Relaxed structures: HfS2

In HfS2, a fraction x of the Hf atoms was replaced by Zr. Every composition used one cell of 12 atoms with 4 of these sites, and the atoms and the lattice relaxed.

HfS2 (C2/m), relaxed in r2SCAN+rVV10 (our DFT code):
{"group": "C2/m", "cell": {"a": 6.289, "b": 3.633, "c": 12.069, "beta": 100.01}, "sites": [["Hf", "4i", 0.0824, 0, 0.2473], ["S", "4i", 0.1245, 0.5, 0.8736], ["S", "4i", 0.2106, 0, 0.6318]]}

HfS2 (C2/m), relaxed in LDA (SIESTA):
{"group": "C2/m", "cell": {"a": 6.153, "b": 3.556, "c": 11.623, "beta": 100.17}, "sites": [["Hf", "4i", 0.082, 0, 0.2463], ["S", "4i", 0.1268, 0.5, 0.8803], ["S", "4i", 0.2093, 0, 0.6274]]}

Hf3ZrS8 (Pm), relaxed in r2SCAN+D3(BJ) (our DFT code):
{"group": "Pm", "cell": {"a": 6.307, "b": 3.642, "c": 12.044, "beta": 100.07}, "sites": [["Hf", "1a", 0.0827, 0, 0.2474], ["Hf", "1b", 0.4173, 0.5, 0.7526], ["Hf", "1b", 0.5827, 0.5, 0.2474], ["S", "1a", 0.2129, 0, 0.6312], ["S", "1a", 0.3758, 0, 0.1268], ["S", "1a", 0.6219, 0, 0.874], ["S", "1a", 0.7896, 0, 0.368], ["S", "1b", 0.1273, 0.5, 0.8744], ["S", "1b", 0.2896, 0.5, 0.368], ["S", "1b", 0.7072, 0.5, 0.6308], ["S", "1b", 0.8758, 0.5, 0.1268], ["Zr", "1a", 0.9173, 0, 0.7526]]}

Hf3ZrS8 (Pm), relaxed in rVV10 (our DFT code):
{"group": "Pm", "cell": {"a": 6.37, "b": 3.68, "c": 12.001, "beta": 100.22}, "sites": [["Hf", "1a", 0.0827, 0, 0.2474], ["Hf", "1b", 0.4173, 0.5, 0.7526], ["Hf", "1b", 0.5827, 0.5, 0.2474], ["S", "1a", 0.2118, 0, 0.6292], ["S", "1a", 0.3751, 0, 0.1247], ["S", "1a", 0.623, 0, 0.876], ["S", "1a", 0.7903, 0, 0.3701], ["S", "1b", 0.1275, 0.5, 0.8763], ["S", "1b", 0.2903, 0.5, 0.3701], ["S", "1b", 0.7069, 0.5, 0.6289], ["S", "1b", 0.875, 0.5, 0.1247], ["Zr", "1a", 0.9173, 0, 0.7525]]}

Hf3ZrS8 (Pm), relaxed in HSE06+D3(BJ) (our DFT code):
{"group": "Pm", "cell": {"a": 6.248, "b": 3.606, "c": 11.651, "beta": 100.31}, "sites": [["Hf", "1a", 0.0827, 0, 0.2474], ["Hf", "1b", 0.4172, 0.5, 0.7526], ["Hf", "1b", 0.5828, 0.5, 0.2475], ["S", "1a", 0.2104, 0, 0.6267], ["S", "1a", 0.3742, 0, 0.1219], ["S", "1a", 0.6242, 0, 0.8785], ["S", "1a", 0.7913, 0, 0.3729], ["S", "1b", 0.1278, 0.5, 0.8788], ["S", "1b", 0.2913, 0.5, 0.3729], ["S", "1b", 0.7066, 0.5, 0.6264], ["S", "1b", 0.8742, 0.5, 0.1219], ["Zr", "1a", 0.9172, 0, 0.7526]]}

HfZrS4 (P2/m), relaxed in r2SCAN+D3(BJ) (our DFT code):
{"group": "P2/m", "cell": {"a": 6.325, "b": 3.653, "c": 12.029, "beta": 100.1}, "sites": [["Hf", "2n", 0.4175, 0.5, 0.7527], ["S", "2m", 0.2132, 0, 0.6315], ["S", "2m", 0.378, 0, 0.1262], ["S", "2n", 0.1274, 0.5, 0.8742], ["S", "2n", 0.2924, 0.5, 0.3689], ["Zr", "2m", 0.0825, 0, 0.2474]]}

HfZrS4 (P2/m), relaxed in rVV10 (our DFT code):
{"group": "P2/m", "cell": {"a": 6.385, "b": 3.688, "c": 11.992, "beta": 100.25}, "sites": [["Hf", "2n", 0.4174, 0.5, 0.7527], ["S", "2m", 0.2121, 0, 0.6295], ["S", "2m", 0.377, 0, 0.1242], ["S", "2n", 0.1276, 0.5, 0.8761], ["S", "2n", 0.2928, 0.5, 0.3708], ["Zr", "2m", 0.0826, 0, 0.2475]]}

HfZrS4 (P2/m), relaxed in r2SCAN+rVV10 (our DFT code):
{"group": "P2/m", "cell": {"a": 6.329, "b": 3.655, "c": 12.055, "beta": 100.09}, "sites": [["Hf", "2n", 0.4176, 0.5, 0.7528], ["S", "2m", 0.2134, 0, 0.6317], ["S", "2m", 0.378, 0, 0.1262], ["S", "2n", 0.1275, 0.5, 0.8742], ["S", "2n", 0.2924, 0.5, 0.3687], ["Zr", "2m", 0.0824, 0, 0.2473]]}

HfZrS4 (P2/m), relaxed in SCAN+rVV10 (VASP):
{"group": "P2/m", "cell": {"a": 6.314, "b": 3.645, "c": 12.027, "beta": 100.3}, "sites": [["Hf", "2n", 0.4158, 0.5, 0.7525], ["S", "2m", 0.2118, 0, 0.6314], ["S", "2m", 0.3799, 0, 0.127], ["S", "2n", 0.127, 0.5, 0.8737], ["S", "2n", 0.2967, 0.5, 0.3694], ["Zr", "2m", 0.0844, 0, 0.248]]}

HfZrS4 (P2/m), relaxed in HSE06+D3(BJ) (our DFT code):
{"group": "P2/m", "cell": {"a": 6.259, "b": 3.612, "c": 11.633, "beta": 100.34}, "sites": [["Hf", "2n", 0.4174, 0.5, 0.7526], ["S", "2m", 0.2105, 0, 0.6267], ["S", "2m", 0.3756, 0, 0.1215], ["S", "2n", 0.128, 0.5, 0.8788], ["S", "2n", 0.2931, 0.5, 0.3734], ["Zr", "2m", 0.0825, 0, 0.2473]]}

HfZrS4 (P2/m), relaxed in LDA (SIESTA):
{"group": "P2/m", "cell": {"a": 6.198, "b": 3.58, "c": 11.612, "beta": 100.35}, "sites": [["Hf", "2n", 0.418, 0.5, 0.754], ["S", "2m", 0.212, 0, 0.6275], ["S", "2m", 0.3757, 0, 0.1194], ["S", "2n", 0.1305, 0.5, 0.8813], ["S", "2n", 0.2945, 0.5, 0.373], ["Zr", "2m", 0.0819, 0, 0.246]]}

HfZr3S8 (Pm), relaxed in r2SCAN+D3(BJ) (our DFT code):
{"group": "Pm", "cell": {"a": 6.343, "b": 3.664, "c": 12.014, "beta": 100.15}, "sites": [["Hf", "1b", 0.5825, 0.5, 0.2473], ["S", "1a", 0.2101, 0, 0.6305], ["S", "1a", 0.3782, 0, 0.1264], ["S", "1a", 0.6248, 0, 0.8748], ["S", "1a", 0.7868, 0, 0.3682], ["S", "1b", 0.1249, 0.5, 0.8748], ["S", "1b", 0.2925, 0.5, 0.3686], ["S", "1b", 0.7101, 0.5, 0.6306], ["S", "1b", 0.8728, 0.5, 0.126], ["Zr", "1a", 0.0826, 0, 0.2474], ["Zr", "1a", 0.9174, 0, 0.7527], ["Zr", "1b", 0.4174, 0.5, 0.7526]]}

HfZr3S8 (Pm), relaxed in rVV10 (our DFT code):
{"group": "Pm", "cell": {"a": 6.4, "b": 3.697, "c": 11.984, "beta": 100.28}, "sites": [["Hf", "1b", 0.5826, 0.5, 0.2473], ["S", "1a", 0.2094, 0, 0.6287], ["S", "1a", 0.3771, 0, 0.1244], ["S", "1a", 0.6254, 0, 0.8766], ["S", "1a", 0.7879, 0, 0.3702], ["S", "1b", 0.1254, 0.5, 0.8766], ["S", "1b", 0.2928, 0.5, 0.3706], ["S", "1b", 0.7094, 0.5, 0.6287], ["S", "1b", 0.8726, 0.5, 0.1241], ["Zr", "1a", 0.0826, 0, 0.2475], ["Zr", "1a", 0.9174, 0, 0.7526], ["Zr", "1b", 0.4174, 0.5, 0.7526]]}

HfZr3S8 (Pm), relaxed in HSE06+D3(BJ) (our DFT code):
{"group": "Pm", "cell": {"a": 6.27, "b": 3.619, "c": 11.615, "beta": 100.37}, "sites": [["Hf", "1b", 0.5825, 0.5, 0.2473], ["S", "1a", 0.2085, 0, 0.6261], ["S", "1a", 0.3756, 0, 0.1215], ["S", "1a", 0.6263, 0, 0.8792], ["S", "1a", 0.7894, 0, 0.3731], ["S", "1b", 0.1264, 0.5, 0.8793], ["S", "1b", 0.2931, 0.5, 0.3734], ["S", "1b", 0.7086, 0.5, 0.6262], ["S", "1b", 0.8721, 0.5, 0.1212], ["Zr", "1a", 0.0825, 0, 0.2474], ["Zr", "1a", 0.9175, 0, 0.7527], ["Zr", "1b", 0.4174, 0.5, 0.7526]]}

ZrS2 (C2/m), relaxed in r2SCAN+D3(BJ) (our DFT code) (doubtful):
{"group": "C2/m", "cell": {"a": 6.361, "b": 3.674, "c": 11.999, "beta": 100.19}, "sites": [["S", "4i", 0.1248, 0.5, 0.8746], ["S", "4i", 0.2102, 0, 0.6308], ["Zr", "4i", 0.0825, 0, 0.2473]]}

ZrS2 (C2/m), relaxed in rVV10 (our DFT code):
{"group": "C2/m", "cell": {"a": 6.416, "b": 3.706, "c": 11.976, "beta": 100.31}, "sites": [["S", "4i", 0.1253, 0.5, 0.8764], ["S", "4i", 0.2095, 0, 0.629], ["Zr", "4i", 0.0826, 0, 0.2474]]}

ZrS2 (C2/m), relaxed in r2SCAN+rVV10 (our DFT code):
{"group": "C2/m", "cell": {"a": 6.367, "b": 3.678, "c": 12.04, "beta": 100.16}, "sites": [["S", "4i", 0.1248, 0.5, 0.8744], ["S", "4i", 0.2104, 0, 0.6312], ["Zr", "4i", 0.0825, 0, 0.2472]]}

ZrS2 (C2/m), relaxed in HSE06+D3(BJ) (our DFT code):
{"group": "C2/m", "cell": {"a": 6.281, "b": 3.625, "c": 11.597, "beta": 100.4}, "sites": [["S", "4i", 0.1263, 0.5, 0.8792], ["S", "4i", 0.2087, 0, 0.6263], ["Zr", "4i", 0.0825, 0, 0.2473]]}
